Relaxed structures from a DFT study of interstitial Ar in SnO (P4/nmm)

They can include metastable forms and reference structures, such as a clean host or a free molecule. Learned potentials proposed many of the starting structures, and made any amorphous part.

A periodic cell (ArO24Sn24), relaxed in r2SCAN+rVV10:
49
Lattice="7.5891 -3.7946 4.7668 3.7946 7.5891 -4.7668 -3.7946 7.5891 4.7668" pbc="T T T"
Sn 2.858 2.871 -1.33
Sn 2.82 6.704 -1.341
Sn 6.752 6.89 -1.113
Sn 2.955 10.405 -1.022
O 0.906 2.86 -0.202
O 4.863 2.918 -0.224
O 2.837 4.86 -0.243
O 6.749 4.88 -0.226
O 0.858 6.71 -0.213
O 4.755 6.745 -0.229
O 2.807 8.438 -0.002
O 0.994 10.429 0.025
O 4.575 10.353 0.539
O 6.679 8.369 0.611
Sn 0.884 4.868 0.925
Sn 4.902 4.887 0.882
Sn 0.899 0.913 0.988
Sn 4.875 0.922 0.961
Sn 8.535 4.747 1.056
Sn 0.938 8.491 1.113
Sn 0.954 12.357 1.12
Sn 4.557 8.305 1.342
Ar 2.949 2.988 1.619
Sn 2.883 10.435 3.439
Sn 6.617 -0.929 3.495
Sn -0.908 6.62 3.538
Sn 6.466 2.921 3.594
Sn 2.854 6.416 3.637
Sn 6.641 6.6 3.64
Sn 6.601 10.372 3.564
Sn 2.706 2.671 4.339
O 2.885 8.45 4.537
O 6.595 -2.9 4.635
O 6.608 0.991 4.594
O -2.865 6.605 4.642
O -0.902 8.532 4.592
O 0.955 6.592 4.732
O 4.682 10.41 4.714
O 4.865 -0.891 4.803
O -0.927 4.775 4.775
O 6.615 4.768 4.83
O 4.723 6.564 4.795
O 6.606 8.513 4.778
O 4.776 2.832 5.089
O 2.791 4.705 5.134
Sn 4.671 8.522 5.844
Sn 4.955 0.851 6.111
Sn 4.792 4.786 6.096
Sn 0.82 4.865 6.116

A periodic cell (ArO24Sn24), relaxed in r2SCAN+rVV10:
49
Lattice="7.5891 -3.7946 4.7668 3.7946 7.5891 -4.7668 -3.7946 7.5891 4.7668" pbc="T T T"
Sn 2.864 2.935 -1.279
Sn 2.91 10.413 -1.166
Sn 2.916 6.55 -1.027
O 0.872 2.876 -0.209
Sn 6.614 6.063 -0.246
O 4.928 3.097 -0.131
O 0.951 10.464 -0.064
O 8.459 3.037 0.025
O 2.871 8.524 0.005
O 4.82 10.329 0.001
O 2.774 4.611 0.064
O 0.976 6.612 0.057
O 6.635 8.224 0.159
O 8.686 6.499 0.313
O 4.588 6.473 0.413
Sn 4.981 1.155 0.923
Sn 0.939 1.069 0.958
Sn 0.898 4.672 1.145
Sn 0.957 8.567 1.12
Sn 0.958 12.348 1.085
Sn 4.705 8.516 1.277
Sn 4.496 4.539 1.484
Sn 8.873 4.611 1.456
O 6.701 4.989 1.51
Ar 3.046 -0.632 1.938
Sn 2.959 10.611 3.44
Sn 2.888 6.621 3.512
Sn -0.843 6.653 3.52
Sn 6.514 -0.95 3.586
Sn 2.869 2.616 3.618
Sn 6.636 2.789 3.645
Sn 6.593 6.695 3.608
Sn 6.662 10.423 3.554
O 2.95 8.646 4.471
O 6.706 -2.901 4.607
O 2.885 4.657 4.596
O -2.744 6.647 4.627
O -0.842 8.704 4.61
O -0.813 4.742 4.69
O 6.612 4.749 4.735
O 1.085 6.702 4.672
O 6.605 0.925 4.816
O 4.697 2.746 4.82
O 4.668 6.647 4.806
O 6.579 8.672 4.859
Sn 1.098 4.683 5.801
Sn 4.701 4.721 5.859
Sn 4.678 8.612 5.874
Sn 4.774 0.911 6.041

A periodic cell (ArO24Sn24), relaxed in r2SCAN+rVV10:
49
Lattice="7.5891 -3.7946 4.7668 3.7946 7.5891 -4.7668 -3.7946 7.5891 4.7668" pbc="T T T"
Ar 4.763 8.184 -1.698
Sn 3.023 3.015 -1.369
Sn 2.77 10.356 -1.036
Sn 2.709 6.402 -0.914
Sn 6.768 6.387 -0.894
O 0.837 3.068 -0.732
O 4.803 2.89 -0.055
O 4.694 10.345 0.129
O 2.822 4.546 0.228
O 6.805 4.546 0.235
O 4.81 6.402 0.229
O 0.848 6.469 0.178
O 8.604 6.542 0.225
O 2.788 8.341 0.178
O 6.703 8.453 0.176
O 0.985 10.393 0.187
Sn 0.901 1.227 0.397
Sn 4.629 0.959 1.03
Sn 0.801 4.47 1.086
Sn 8.783 4.57 1.132
Sn 0.981 12.439 1.125
Sn 4.777 4.583 1.324
Sn 4.75 8.423 1.29
Sn 0.947 8.468 1.301
Sn 6.356 -0.829 3.356
Sn -0.901 6.557 3.448
Sn 6.643 10.293 3.403
Sn 2.806 6.581 3.622
Sn 2.899 10.399 3.632
Sn 6.621 2.824 3.684
Sn 6.749 6.559 3.662
Sn 2.876 2.83 3.757
O 6.54 -2.864 4.259
O -0.898 8.645 4.337
O -2.832 6.684 4.525
O 6.469 0.897 4.699
O -0.962 4.724 4.707
O 0.869 6.622 4.744
O 4.774 6.6 4.689
O 2.806 8.49 4.741
O 6.734 8.482 4.712
O 4.848 10.291 4.654
O 6.698 4.714 4.838
O 4.753 2.889 4.871
O 2.807 4.751 4.853
Sn 0.874 4.717 5.945
Sn 4.755 4.772 5.94
Sn 4.785 8.49 5.856
Sn 4.76 0.897 6.03

A periodic cell (ArO50Sn50), relaxed in r2SCAN+rVV10:
101
Lattice="0 -11.3837 4.7668 -7.5891 3.7946 9.5336 -11.3837 3.7946 -4.7668" pbc="T T T"
Sn -8.542 -0.87 -1.172
Sn -12.384 -0.926 -1.114
Sn -12.312 2.771 -1.001
Sn -8.571 2.246 -0.292
O -10.49 -4.606 -0.229
O -8.534 -2.805 -0.096
O -2.742 -0.943 -0.06
O -4.746 -2.716 -0.001
O -12.335 -2.756 0.059
O -10.357 -0.834 0.073
O -6.72 -0.788 0.051
O -12.451 0.832 0.093
O -4.618 0.905 0.063
O -14.225 2.799 0.107
O -10.606 2.671 0.391
Sn -10.572 -6.42 0.939
Sn -6.501 -6.429 0.961
Sn -10.403 -2.826 1.107
Sn -6.66 -2.792 1.086
Sn -2.804 -2.789 1.105
Sn -2.74 0.967 1.102
Sn -14.308 0.871 1.23
Sn -14.247 4.726 1.206
O -8.552 1.129 1.423
Sn -10.703 0.769 1.536
Sn -6.389 0.801 1.522
Ar -8.546 -8.146 1.961
Sn -1.053 -8.361 3.502
Sn -8.55 -0.995 3.637
Sn -12.319 2.847 3.615
Sn -16.117 2.861 3.561
Sn -4.836 -8.555 3.733
Sn -8.562 -4.853 3.663
Sn -12.332 -4.777 3.68
Sn -4.822 -4.785 3.66
Sn -12.355 -1.02 3.682
Sn -4.727 -1.015 3.685
Sn -8.536 2.932 3.686
O -1.009 -10.314 4.53
O -16.108 0.971 4.75
O -8.541 0.96 4.741
O -14.232 2.861 4.72
O -16.138 4.788 4.675
O -12.345 4.768 4.725
O -18.059 6.743 4.674
O -2.873 -8.448 4.764
O -12.331 -6.656 4.836
O -4.854 -6.652 4.834
O -14.248 -4.752 4.825
O -10.391 -4.818 4.829
O -6.74 -4.81 4.844
O -2.939 -4.803 4.779
O -8.561 -2.895 4.763
O -14.234 -0.958 4.836
O -10.444 -0.973 4.819
O -6.654 -0.986 4.808
O -12.343 0.941 4.769
O -4.745 0.913 4.799
O -10.46 2.88 4.814
O -8.562 -6.942 4.882
O -12.32 -2.903 4.866
O -4.801 -2.906 4.864
O -6.631 2.874 4.856
O -6.529 -8.716 5.141
Sn -18.064 4.741 5.813
Sn -14.207 4.753 5.839
Sn -6.661 0.93 5.925
Sn -14.232 0.984 5.913
Sn -10.431 0.958 5.913
Sn -2.894 -6.629 5.975
Sn -14.241 -2.855 5.977
Sn -10.415 -2.877 5.962
Sn -6.706 -2.882 5.967
Sn -10.453 -6.671 6.051
Sn -6.681 -6.673 6.059
Sn -16.124 -0.857 8.216
Sn -12.268 -0.799 8.247
Sn -16.127 -4.657 8.308
Sn -12.333 -4.73 8.301
Sn -8.542 -0.948 8.31
Sn -8.511 2.865 8.257
Sn -8.557 -4.735 8.43
Sn -4.741 -4.746 8.415
Sn -12.308 2.923 8.386
Sn -4.749 -8.531 8.452
O -12.282 -2.74 9.313
O -14.171 -0.809 9.338
O -14.203 -4.657 9.445
O -16.126 -2.67 9.382
O -8.496 0.956 9.413
O -10.495 -4.705 9.54
O -8.578 -2.805 9.54
O -6.636 -0.958 9.451
O -10.44 -0.849 9.467
O -4.748 -6.622 9.588
O -6.64 -4.696 9.553
O -8.556 -6.555 9.669
Sn -10.486 -2.774 10.619
Sn -10.489 -6.584 10.711
Sn -6.637 -6.59 10.743
Sn -6.63 -2.795 10.664

A periodic cell (ArO50Sn50), relaxed in r2SCAN+rVV10:
101
Lattice="0 -11.3837 4.7668 -7.5891 3.7946 9.5336 -11.3837 3.7946 -4.7668" pbc="T T T"
Sn -8.52 -0.803 -1.348
Sn -12.354 2.853 -1.121
Sn -8.53 2.965 -0.993
O -12.391 -2.71 -0.252
O -8.517 -2.664 -0.273
O -10.472 -0.807 -0.282
O -10.499 -4.64 -0.241
O -6.564 -0.811 -0.237
O -2.81 -0.903 -0.093
O -12.391 0.955 0.025
O -8.518 0.996 -0.018
O -4.652 1.006 -0.043
O -14.252 2.834 0.044
O -10.486 2.821 0.072
Sn -10.497 -6.669 0.935
Sn -6.525 -2.664 0.895
Sn -10.541 -2.642 0.865
Sn -6.576 -6.663 0.975
Sn -2.875 -2.798 1.05
Sn -10.438 0.903 1.107
Sn -6.588 0.933 1.087
Sn -2.759 0.987 1.059
Sn -14.25 0.948 1.194
Sn -14.232 4.728 1.204
Ar -8.572 -4.538 1.595
Sn -0.96 -8.489 3.419
Sn -1.075 -4.592 3.463
Sn -4.709 -8.484 3.6
Sn -12.308 -0.97 3.644
Sn -12.334 2.826 3.635
Sn -8.523 2.793 3.612
Sn -16.092 2.883 3.611
Sn -8.52 -1.041 3.71
Sn -4.75 -0.949 3.652
Sn -12.209 -4.768 3.754
Sn -4.881 -4.741 3.767
Sn -8.477 -4.961 4.327
O -0.938 -10.425 4.536
O -18.036 6.623 4.601
O -2.752 -8.496 4.7
O -2.918 -4.69 4.733
O -16.102 4.797 4.728
O -12.306 4.756 4.742
O -6.564 -8.533 4.804
O -12.337 -6.694 4.841
O -14.16 -4.753 4.796
O -12.289 -2.838 4.839
O -4.802 -2.814 4.838
O -14.223 -0.961 4.79
O -10.422 -0.964 4.811
O -6.625 -0.925 4.829
O -12.331 0.939 4.787
O -8.531 0.921 4.773
O -16.107 0.975 4.756
O -4.717 0.953 4.82
O -10.424 2.831 4.765
O -6.621 2.819 4.751
O -14.215 2.877 4.795
O -4.696 -6.68 4.852
O -8.5 -2.851 5.058
O -10.476 -4.815 5.196
O -6.53 -4.814 5.298
O -8.518 -6.846 5.387
Sn -2.757 -6.617 5.854
Sn -14.217 -2.858 5.936
Sn -14.221 0.963 5.919
Sn -10.42 0.95 5.924
Sn -6.637 0.968 5.942
Sn -18.013 4.801 5.855
Sn -14.214 4.806 5.877
Sn -10.467 -2.778 6.105
Sn -6.573 -2.737 6.134
Sn -10.572 -6.8 6.196
Sn -6.452 -6.812 6.221
Sn -16.118 -0.878 8.186
Sn -12.31 -0.921 8.229
Sn -8.55 2.817 8.242
Sn -12.235 2.969 8.217
Sn -12.272 -4.766 8.305
Sn -16.105 -4.741 8.252
Sn -8.529 -0.919 8.35
Sn -4.675 -8.58 8.403
Sn -8.502 -4.723 8.405
Sn -4.71 -4.74 8.401
O -16.137 -2.839 9.326
O -14.173 -0.891 9.328
O -12.279 1.039 9.292
O -14.194 -4.739 9.388
O -12.294 -2.841 9.4
O -8.509 -6.651 9.497
O -4.72 -6.673 9.535
O -10.398 -4.725 9.514
O -8.526 -2.802 9.521
O -10.459 -0.911 9.463
O -6.621 -0.897 9.503
O -8.557 0.969 9.491
O -6.617 -4.724 9.554
Sn -10.455 -2.794 10.626
Sn -6.627 -6.664 10.66
Sn -10.412 -6.631 10.652
Sn -6.627 -2.791 10.662

A periodic cell (ArO50Sn50), relaxed in r2SCAN+rVV10:
101
Lattice="0 -11.3837 4.7668 -7.5891 3.7946 9.5336 -11.3837 3.7946 -4.7668" pbc="T T T"
Ar -6.573 0.71 -1.649
Sn -12.3 -0.994 -1.071
Sn -12.307 2.797 -1.112
Sn -8.581 2.856 -1.012
Sn -8.652 -1.126 -0.922
O -10.518 -4.783 0.028
O -12.307 0.913 0.05
O -14.233 2.811 -0.003
O -12.365 -2.88 0.082
O -10.456 2.83 0.1
O -8.605 -2.973 0.223
O -10.485 -1.038 0.218
O -8.579 0.877 0.174
O -4.664 0.852 0.218
O -4.698 -2.994 0.283
O -6.639 -1.13 0.255
O -2.772 -1.08 0.256
Sn -10.463 -6.683 1.147
Sn -14.249 4.73 1.11
Sn -14.231 0.924 1.168
Sn -10.525 -2.962 1.308
Sn -6.657 -2.985 1.34
Sn -2.713 -2.999 1.299
Sn -10.451 0.926 1.277
Sn -6.635 0.878 1.318
Sn -2.825 0.914 1.332
Sn -16.177 2.754 3.386
Sn -12.315 2.8 3.429
Sn -8.549 -4.798 3.643
Sn -12.342 -4.749 3.628
Sn -8.547 -0.951 3.593
Sn -4.754 -0.989 3.629
Sn -12.342 -0.939 3.583
Sn -8.548 2.859 3.573
Sn -1.024 -8.563 3.687
Sn -4.753 -4.792 3.665
Sn -4.673 -8.51 3.802
O -16.243 4.833 4.208
O -12.302 4.841 4.345
O -14.269 2.889 4.503
O -8.552 -2.86 4.72
O -12.332 -2.826 4.741
O -14.226 -0.92 4.744
O -10.44 -0.923 4.724
O -16.123 0.935 4.688
O -4.756 0.939 4.737
O -12.354 0.978 4.705
O -8.546 0.97 4.73
O -10.482 2.853 4.68
O -6.659 2.878 4.739
O -18.077 6.688 4.668
O -1.034 -10.463 4.813
O -12.35 -6.659 4.765
O -10.45 -4.751 4.784
O -6.663 -4.784 4.795
O -2.828 -4.76 4.793
O -14.244 -4.729 4.777
O -4.76 -2.884 4.785
O -6.661 -0.958 4.758
O -6.622 -8.555 4.939
O -8.558 -6.652 4.875
O -4.73 -6.623 4.906
O -2.849 -8.539 4.972
Sn -14.313 5.024 5.194
Sn -17.883 4.751 5.75
Sn -14.244 1.045 5.825
Sn -6.675 -2.866 5.906
Sn -14.231 -2.79 5.898
Sn -10.432 -2.809 5.881
Sn -10.46 0.979 5.877
Sn -6.67 0.958 5.882
Sn -10.477 -6.627 5.966
Sn -6.654 -6.647 6.02
Sn -2.83 -6.61 6.041
Sn -16.331 -4.554 8.043
Sn -12.183 -4.58 8.081
Sn -4.732 -4.754 8.336
Sn -8.519 -4.721 8.309
Sn -8.514 -0.944 8.329
Sn -4.748 -8.512 8.388
Sn -16.175 -0.922 8.422
Sn -12.324 -0.901 8.415
Sn -8.625 2.825 8.433
Sn -12.207 2.631 8.667
O -14.256 -4.513 8.851
O -10.41 -4.687 9.43
O -12.276 -2.827 9.444
O -6.567 -0.973 9.444
O -8.593 -6.628 9.476
O -4.754 -6.611 9.524
O -6.649 -4.737 9.459
O -16.209 -2.844 9.466
O -8.5 -2.827 9.473
O -14.249 -0.991 9.533
O -10.374 -0.958 9.5
O -8.462 0.893 9.557
Sn -10.546 -6.601 10.526
Sn -14.239 -2.958 10.497
Sn -6.702 -6.595 10.633
Sn -10.402 -2.858 10.629
Sn -6.621 -2.839 10.631

A periodic cell (ArO24Sn24), relaxed in r2SCAN+rVV10:
49
Lattice="7.5891 -3.7946 4.7668 3.7946 7.5891 -4.7668 -3.7946 7.5891 4.7668" pbc="T T T"
Sn 6.872 6.483 -1.409
Sn 2.667 6.656 -1.367
Sn 2.784 10.484 -1.277
Sn 2.864 2.957 -1.103
O 4.764 6.572 -0.7
O 2.829 8.518 -0.217
O 2.901 1.042 -0.013
O 0.983 2.945 0.019
O 2.751 4.936 -0.046
O 0.853 6.723 -0.028
O 0.975 10.445 0.034
O 2.861 12.267 -0.019
O 6.627 4.908 0.137
O 8.51 2.997 0.182
O 4.625 3.071 0.21
Sn 4.962 8.378 0.423
Sn 0.902 4.864 1.148
Sn 4.648 5.076 1.089
Sn 1.046 1.067 1.205
Sn 1.028 8.56 1.157
Sn 0.997 12.311 1.228
Sn 4.682 1.034 1.293
Sn 8.54 4.844 1.266
Ar 4.567 8.715 3.099
Sn 2.963 3.056 3.444
Sn 6.684 -0.93 3.642
Sn 6.577 2.965 3.638
Sn -0.909 6.658 3.708
Sn 6.645 6.65 3.742
Sn 2.687 6.642 3.808
Sn 6.748 10.548 3.796
Sn 2.661 10.622 3.835
O 3.078 0.955 4.197
O 1.013 2.836 4.45
O 4.804 -0.987 4.741
O 6.593 1.01 4.724
O 4.721 2.968 4.786
O 6.746 -2.772 4.912
O 2.822 4.759 4.87
O 6.627 4.809 4.9
O -2.732 6.692 4.918
O 4.668 6.687 4.93
O 6.662 8.593 4.937
O 0.867 6.606 4.985
O 2.688 8.642 4.957
Sn 4.659 0.981 5.781
Sn 0.922 4.569 5.929
Sn 4.726 4.801 6.034
Sn 4.707 8.621 6.061

A periodic cell (ArO50Sn50), relaxed in r2SCAN+rVV10:
101
Lattice="0 -11.3837 4.7668 -7.5891 3.7946 9.5336 -11.3837 3.7946 -4.7668" pbc="T T T"
Sn -8.662 -1.12 -1.442
Sn -8.679 3.026 -1.441
Sn -12.329 -0.966 -1.196
Sn -12.379 2.841 -1.105
O -8.705 0.959 -0.646
O -6.701 -1.034 -0.449
O -4.754 0.959 -0.341
O -10.45 -4.756 -0.07
O -8.566 -2.883 -0.073
O -4.714 -2.804 -0.053
O -10.404 -1.021 -0.088
O -2.849 -0.942 -0.069
O -10.433 2.904 -0.09
O -12.332 -2.869 -0.042
O -12.24 0.906 0.002
O -14.129 2.738 0.241
Sn -6.823 0.972 0.418
Sn -6.649 -2.742 1.019
Sn -10.282 0.933 0.963
Sn -2.966 0.956 1.046
Sn -10.48 -6.585 1.138
Sn -10.429 -2.863 1.105
Sn -2.842 -2.809 1.124
Sn -6.615 -6.576 1.151
Sn -14.083 0.824 1.292
Sn -14.153 4.721 1.349
Ar -6.47 0.911 3.168
Sn -4.663 -8.441 3.399
Sn -0.962 -8.544 3.571
Sn -16.127 2.804 3.637
Sn -12.367 -4.744 3.704
Sn -8.539 -4.699 3.661
Sn -4.735 -4.693 3.669
Sn -12.251 -0.955 3.684
Sn -12.278 2.81 3.654
Sn -8.562 -1.049 3.821
Sn -8.569 2.912 3.79
Sn -4.599 -1.107 3.893
O -6.684 -8.42 4.293
O -2.879 -8.525 4.707
O -8.574 -6.611 4.724
O -4.708 -6.624 4.696
O -16.128 4.741 4.744
O -1.001 -10.414 4.773
O -12.376 -6.658 4.814
O -10.476 -4.762 4.798
O -6.634 -4.762 4.805
O -2.787 -4.747 4.757
O -12.304 -2.829 4.839
O -14.16 -0.928 4.782
O -16.133 0.907 4.791
O -12.264 0.937 4.824
O -14.218 2.811 4.753
O -12.343 4.73 4.766
O -18.017 6.701 4.764
O -8.556 -2.925 4.946
O -10.413 -0.985 4.949
O -8.524 0.954 4.947
O -10.44 2.863 4.887
O -14.155 -4.697 5.034
O -4.684 -2.947 5.032
O -16.049 -2.766 4.977
O -6.609 -1.055 5.014
O -4.608 0.905 5.026
O -6.571 2.914 4.984
Sn -6.64 -6.743 5.79
Sn -10.429 -6.667 5.923
Sn -2.836 -6.666 5.887
Sn -14.197 0.937 5.929
Sn -14.229 4.732 5.881
Sn -18.04 4.756 5.891
Sn -10.463 -2.911 6.046
Sn -10.405 0.944 6.043
Sn -6.629 -2.937 6.095
Sn -14.139 -2.753 6.071
Sn -6.59 0.941 6.108
Sn -12.256 2.785 8.176
Sn -16.111 -0.972 8.348
Sn -8.544 -4.797 8.416
Sn -4.717 -4.777 8.442
Sn -16.11 -4.701 8.415
Sn -12.327 -4.735 8.402
Sn -8.526 -0.95 8.373
Sn -12.308 -0.928 8.369
Sn -8.524 2.885 8.369
Sn -4.591 -8.423 8.638
O -6.644 -4.792 9.542
O -8.547 -2.875 9.496
O -12.317 -2.81 9.526
O -6.649 -0.971 9.544
O -14.199 -0.896 9.518
O -10.405 -0.924 9.524
O -8.518 0.981 9.497
O -14.221 -4.722 9.567
O -10.455 -4.744 9.562
O -16.105 -2.8 9.56
O -8.557 -6.616 9.695
Sn -6.67 -2.886 10.676
Sn -10.422 -2.819 10.674
Sn -10.481 -6.605 10.763
Sn -6.634 -6.599 10.83

A periodic cell (ArO24Sn24), relaxed in HSE06:
49
Lattice="7.5891 -3.7946 4.7668 3.7946 7.5891 -4.7668 -3.7946 7.5891 4.7668" pbc="T T T"
Sn 2.853 2.932 -1.269
Sn 2.918 10.411 -1.154
Sn 2.897 6.541 -1.017
Sn 6.617 6.074 -0.253
O 0.865 2.873 -0.204
O 4.938 3.101 -0.143
O 0.958 10.461 -0.055
O 8.454 3.039 0.024
O 2.874 8.517 0.005
O 4.827 10.329 0.008
O 2.764 4.601 0.065
O 0.969 6.605 0.063
O 6.636 8.219 0.162
O 8.694 6.499 0.305
O 4.585 6.466 0.395
Sn 0.931 1.067 0.945
Sn 4.987 1.17 0.905
Sn 0.892 4.67 1.135
Sn 0.959 8.558 1.106
Sn 0.972 12.351 1.073
Sn 4.714 8.51 1.257
Sn 8.841 4.616 1.433
Sn 4.505 4.539 1.457
O 6.692 4.993 1.479
Ar 3.05 -0.625 1.949
Sn 2.89 6.622 3.526
Sn -0.839 6.652 3.548
Sn 2.97 10.612 3.453
Sn 6.521 -0.951 3.595
Sn 2.869 2.629 3.627
Sn 6.597 6.683 3.639
Sn 6.669 10.427 3.572
Sn 6.627 2.793 3.664
O 2.952 8.646 4.465
O 6.705 -2.903 4.611
O 2.887 4.663 4.602
O -2.74 6.647 4.627
O -0.838 8.718 4.61
O -0.801 4.737 4.687
O 1.092 6.707 4.67
O 6.598 0.929 4.816
O 4.689 2.742 4.824
O 6.607 4.745 4.75
O 4.669 6.648 4.814
O 6.581 8.675 4.863
Sn 1.099 4.686 5.797
Sn 4.699 4.72 5.854
Sn 4.677 8.614 5.861
Sn 4.763 0.902 6.03

A periodic cell (ArO24Sn24), relaxed in DD-RSH-CAM:
49
Lattice="7.5891 -3.7946 4.7668 3.7946 7.5891 -4.7668 -3.7946 7.5891 4.7668" pbc="T T T"
Sn 2.842 2.926 -1.243
Sn 2.91 10.409 -1.134
Sn 2.894 6.545 -0.996
Sn 6.612 6.109 -0.28
O 0.857 2.87 -0.184
O 4.942 3.091 -0.135
O 8.456 3.034 0.028
O 2.872 8.519 0.01
O 4.829 10.33 0.006
O 0.954 10.462 -0.04
O 2.764 4.6 0.066
O 0.973 6.605 0.07
O 6.638 8.215 0.167
O 8.691 6.505 0.297
O 4.586 6.468 0.385
Sn 0.922 1.063 0.945
Sn 4.986 1.17 0.894
Sn 0.898 4.673 1.124
Sn 0.966 8.556 1.098
Sn 0.966 12.351 1.064
Sn 4.712 8.509 1.236
Sn 4.525 4.547 1.434
Sn 8.812 4.619 1.417
O 6.684 4.984 1.406
Ar 3.057 -0.632 1.907
Sn 2.896 6.624 3.544
Sn 2.973 10.599 3.476
Sn 6.519 -0.958 3.62
Sn 2.876 2.659 3.635
Sn -0.842 6.65 3.563
Sn 6.676 10.43 3.591
Sn 6.629 2.788 3.686
Sn 6.602 6.677 3.667
O 2.956 8.642 4.479
O 6.706 -2.908 4.624
O 2.889 4.666 4.609
O -2.742 6.646 4.629
O -0.841 8.723 4.618
O -0.805 4.736 4.688
O 1.093 6.707 4.661
O 6.604 0.934 4.815
O 4.692 2.744 4.821
O 6.609 4.741 4.757
O 4.678 6.647 4.815
O 6.582 8.669 4.852
Sn 1.092 4.682 5.782
Sn 4.7 4.723 5.845
Sn 4.685 8.611 5.849
Sn 4.765 0.901 6.01
